Relaxed structures: C4Br2F6Te

Hydrostatic pressure was applied to C4Br2F6Te. The atoms and the lattice relaxed at each pressure.

C4Br2F6Te (C2/c), relaxed in HSE06+D3 (VASP):
{"group": "C2/c", "cell": {"a": 9.507, "b": 11.923, "c": 9.23, "beta": 106.52}, "sites": [["Br", "8f", 0.1797, 0.4156, 0.0299], ["C", "8f", 0.1252, 0.2986, 0.6831], ["C", "8f", 0.2313, 0.1948, 0.2965], ["F", "8f", 0.0519, 0.2093, 0.6122], ["F", "8f", 0.1488, 0.112, 0.2279], ["F", "8f", 0.1557, 0.2717, 0.3434], ["Te", "4e", 0, 0.4242, 0.75]]}

C4Br2F6Te (C2/c), relaxed in r2SCAN+rVV10 (our DFT code):
{"group": "C2/c", "cell": {"a": 9.329, "b": 11.31, "c": 9.11, "beta": 105.45}, "sites": [["Br", "8f", 0.185, 0.4143, 0.0324], ["C", "8f", 0.1263, 0.2908, 0.6803], ["C", "8f", 0.2276, 0.2023, 0.3005], ["F", "8f", 0.0524, 0.197, 0.6094], ["F", "8f", 0.1445, 0.1158, 0.231], ["F", "8f", 0.1508, 0.283, 0.3498], ["Te", "4e", 0, 0.4245, 0.75]]}

C4Br2F6Te (C2/c), at 1.5 GPa, relaxed in HSE06+D3 (VASP):
{"group": "C2/c", "cell": {"a": 9.212, "b": 10.757, "c": 9.111, "beta": 105.19}, "sites": [["Br", "8f", 0.1833, 0.4143, 0.0277], ["C", "8f", 0.1286, 0.2865, 0.6809], ["C", "8f", 0.2246, 0.2031, 0.3003], ["F", "8f", 0.0565, 0.1865, 0.6107], ["F", "8f", 0.1433, 0.1104, 0.231], ["F", "8f", 0.1439, 0.2858, 0.3499], ["Te", "4e", 0, 0.4256, 0.75]]}

C4Br2F6Te (C2/c), at 1.5 GPa, relaxed in rVV10 (our DFT code):
{"group": "C2/c", "cell": {"a": 9.163, "b": 10.612, "c": 9.069, "beta": 104.13}, "sites": [["Br", "8f", 0.1904, 0.4163, 0.0338], ["C", "8f", 0.1304, 0.2789, 0.6784], ["C", "8f", 0.2211, 0.2106, 0.3028], ["F", "8f", 0.0577, 0.1765, 0.6074], ["F", "8f", 0.1376, 0.2948, 0.3543], ["F", "8f", 0.1399, 0.1157, 0.2314], ["Te", "4e", 0, 0.4243, 0.75]]}

C4Br2F6Te (C2/c), at 1.5 GPa, relaxed in r2SCAN+D3(BJ) (our DFT code):
{"group": "C2/c", "cell": {"a": 9.131, "b": 10.679, "c": 9.022, "beta": 104.77}, "sites": [["Br", "8f", 0.1875, 0.4143, 0.0317], ["C", "8f", 0.129, 0.2833, 0.6794], ["C", "8f", 0.2226, 0.2066, 0.302], ["F", "8f", 0.0565, 0.1829, 0.6087], ["F", "8f", 0.141, 0.1141, 0.2312], ["F", "8f", 0.1415, 0.2897, 0.3526], ["Te", "4e", 0, 0.4246, 0.75]]}

C4Br2F6Te (C2/c), at 1.5 GPa, relaxed in r2SCAN+rVV10 (our DFT code):
{"group": "C2/c", "cell": {"a": 9.091, "b": 10.588, "c": 8.988, "beta": 104.73}, "sites": [["Br", "8f", 0.1882, 0.4139, 0.0325], ["C", "8f", 0.1293, 0.2824, 0.6789], ["C", "8f", 0.2217, 0.2071, 0.3022], ["F", "8f", 0.0566, 0.1811, 0.6077], ["F", "8f", 0.1399, 0.2906, 0.3535], ["F", "8f", 0.14, 0.114, 0.2304], ["Te", "4e", 0, 0.425, 0.75]]}

C4Br2F6Te (C2/c), at 3 GPa, relaxed in HSE06+D3 (VASP):
{"group": "C2/c", "cell": {"a": 9.062, "b": 10.289, "c": 9.007, "beta": 104.68}, "sites": [["Br", "8f", 0.1846, 0.4127, 0.0286], ["C", "8f", 0.1305, 0.2808, 0.6798], ["C", "8f", 0.2211, 0.2055, 0.3019], ["F", "8f", 0.0597, 0.1754, 0.6094], ["F", "8f", 0.1369, 0.2892, 0.3537], ["F", "8f", 0.1414, 0.1079, 0.2308], ["Te", "4e", 0, 0.4259, 0.75]]}

C4Br2F6Te (C2/c), at 3 GPa, relaxed in rVV10 (our DFT code):
{"group": "C2/c", "cell": {"a": 9.025, "b": 10.242, "c": 8.983, "beta": 103.98}, "sites": [["Br", "8f", 0.1929, 0.4146, 0.0344], ["C", "8f", 0.1319, 0.2748, 0.6774], ["C", "8f", 0.218, 0.2115, 0.3038], ["F", "8f", 0.0602, 0.168, 0.6053], ["F", "8f", 0.131, 0.2959, 0.3573], ["F", "8f", 0.1381, 0.1129, 0.2298], ["Te", "4e", 0, 0.4248, 0.75]]}

C4Br2F6Te (C2/c), at 3 GPa, relaxed in r2SCAN+D3(BJ) (our DFT code):
{"group": "C2/c", "cell": {"a": 8.987, "b": 10.262, "c": 8.935, "beta": 104.4}, "sites": [["Br", "8f", 0.189, 0.4128, 0.0322], ["C", "8f", 0.131, 0.2783, 0.6784], ["C", "8f", 0.219, 0.2082, 0.3032], ["F", "8f", 0.0598, 0.173, 0.6072], ["F", "8f", 0.1342, 0.292, 0.3556], ["F", "8f", 0.1391, 0.1113, 0.2304], ["Te", "4e", 0, 0.4248, 0.75]]}

C4Br2F6Te (C2/c), at 3 GPa, relaxed in r2SCAN+rVV10 (our DFT code):
{"group": "C2/c", "cell": {"a": 8.955, "b": 10.171, "c": 8.919, "beta": 104.12}, "sites": [["Br", "8f", 0.1886, 0.4121, 0.0322], ["C", "8f", 0.1315, 0.2767, 0.6781], ["C", "8f", 0.2182, 0.2088, 0.3039], ["F", "8f", 0.0609, 0.1701, 0.6071], ["F", "8f", 0.1322, 0.2925, 0.3567], ["F", "8f", 0.139, 0.1108, 0.2308], ["Te", "4e", 0, 0.4245, 0.75]]}

C4Br2F6Te (C2/c), at 4.5 GPa, relaxed in HSE06+D3 (VASP):
{"group": "C2/c", "cell": {"a": 8.947, "b": 9.976, "c": 8.917, "beta": 104.0}, "sites": [["Br", "8f", 0.1859, 0.4119, 0.0282], ["C", "8f", 0.1316, 0.2757, 0.6784], ["C", "8f", 0.2189, 0.2079, 0.3038], ["F", "8f", 0.0619, 0.1665, 0.608], ["F", "8f", 0.1317, 0.2923, 0.3567], ["F", "8f", 0.1408, 0.1067, 0.2319], ["Te", "4e", 0, 0.4253, 0.75]]}

C4Br2F6Te (C2/c), at 4.5 GPa, relaxed in rVV10 (our DFT code):
{"group": "C2/c", "cell": {"a": 8.904, "b": 9.933, "c": 8.96, "beta": 103.19}, "sites": [["Br", "8f", 0.19, 0.4119, 0.0331], ["C", "8f", 0.1337, 0.2689, 0.6768], ["C", "8f", 0.2154, 0.213, 0.3066], ["F", "8f", 0.0637, 0.1579, 0.6058], ["F", "8f", 0.1242, 0.2966, 0.3612], ["F", "8f", 0.1389, 0.1095, 0.2328], ["Te", "4e", 0, 0.4233, 0.75]]}

C4Br2F6Te (C2/c), at 4.5 GPa, relaxed in r2SCAN+D3(BJ) (our DFT code):
{"group": "C2/c", "cell": {"a": 8.865, "b": 9.949, "c": 8.879, "beta": 103.51}, "sites": [["Br", "8f", 0.1884, 0.4118, 0.0311], ["C", "8f", 0.1329, 0.2724, 0.6775], ["C", "8f", 0.2161, 0.2103, 0.3055], ["F", "8f", 0.0638, 0.1628, 0.607], ["F", "8f", 0.1272, 0.2939, 0.3589], ["F", "8f", 0.1392, 0.109, 0.2325], ["Te", "4e", 0, 0.4232, 0.75]]}

C4Br2F6Te (C2/c), at 4.5 GPa, relaxed in r2SCAN+rVV10 (our DFT code):
{"group": "C2/c", "cell": {"a": 8.839, "b": 9.898, "c": 8.862, "beta": 103.52}, "sites": [["Br", "8f", 0.1881, 0.4113, 0.032], ["C", "8f", 0.133, 0.2717, 0.6774], ["C", "8f", 0.2156, 0.2104, 0.3057], ["F", "8f", 0.0637, 0.1616, 0.6064], ["F", "8f", 0.1261, 0.2938, 0.3597], ["F", "8f", 0.1387, 0.1087, 0.2317], ["Te", "4e", 0, 0.4235, 0.75]]}

C4Br2F6Te (C2/c), at 6 GPa, relaxed in HSE06+D3 (VASP):
{"group": "C2/c", "cell": {"a": 8.843, "b": 9.793, "c": 8.846, "beta": 103.91}, "sites": [["Br", "8f", 0.1862, 0.4112, 0.0298], ["C", "8f", 0.1321, 0.2731, 0.6778], ["C", "8f", 0.2171, 0.209, 0.3046], ["F", "8f", 0.0621, 0.1618, 0.6066], ["F", "8f", 0.1279, 0.2932, 0.359], ["F", "8f", 0.1395, 0.1058, 0.2308], ["Te", "4e", 0, 0.4257, 0.75]]}

C4Br2F6Te (C2/c), at 6 GPa, relaxed in rVV10 (our DFT code):
{"group": "C2/c", "cell": {"a": 8.799, "b": 9.745, "c": 8.893, "beta": 102.77}, "sites": [["Br", "8f", 0.1918, 0.4128, 0.0331], ["C", "8f", 0.1346, 0.2648, 0.6758], ["C", "8f", 0.2133, 0.2147, 0.3078], ["F", "8f", 0.0654, 0.1514, 0.6041], ["F", "8f", 0.119, 0.2977, 0.3634], ["F", "8f", 0.1383, 0.1088, 0.2326], ["Te", "4e", 0, 0.4221, 0.75]]}

C4Br2F6Te (C2/c), at 6 GPa, relaxed in r2SCAN+D3(BJ) (our DFT code):
{"group": "C2/c", "cell": {"a": 8.771, "b": 9.767, "c": 8.817, "beta": 103.42}, "sites": [["Br", "8f", 0.1891, 0.4117, 0.0321], ["C", "8f", 0.1335, 0.2697, 0.6769], ["C", "8f", 0.2144, 0.2111, 0.3062], ["F", "8f", 0.0644, 0.158, 0.6055], ["F", "8f", 0.1234, 0.2942, 0.3611], ["F", "8f", 0.1382, 0.1079, 0.2312], ["Te", "4e", 0, 0.4233, 0.75]]}

C4Br2F6Te (C2/c), at 6 GPa, relaxed in r2SCAN+rVV10 (our DFT code):
{"group": "C2/c", "cell": {"a": 8.746, "b": 9.719, "c": 8.8, "beta": 103.4}, "sites": [["Br", "8f", 0.1895, 0.4116, 0.0327], ["C", "8f", 0.1335, 0.2688, 0.6765], ["C", "8f", 0.2139, 0.2115, 0.3063], ["F", "8f", 0.0645, 0.1565, 0.6048], ["F", "8f", 0.1222, 0.2944, 0.3617], ["F", "8f", 0.1379, 0.1078, 0.2305], ["Te", "4e", 0, 0.4233, 0.75]]}
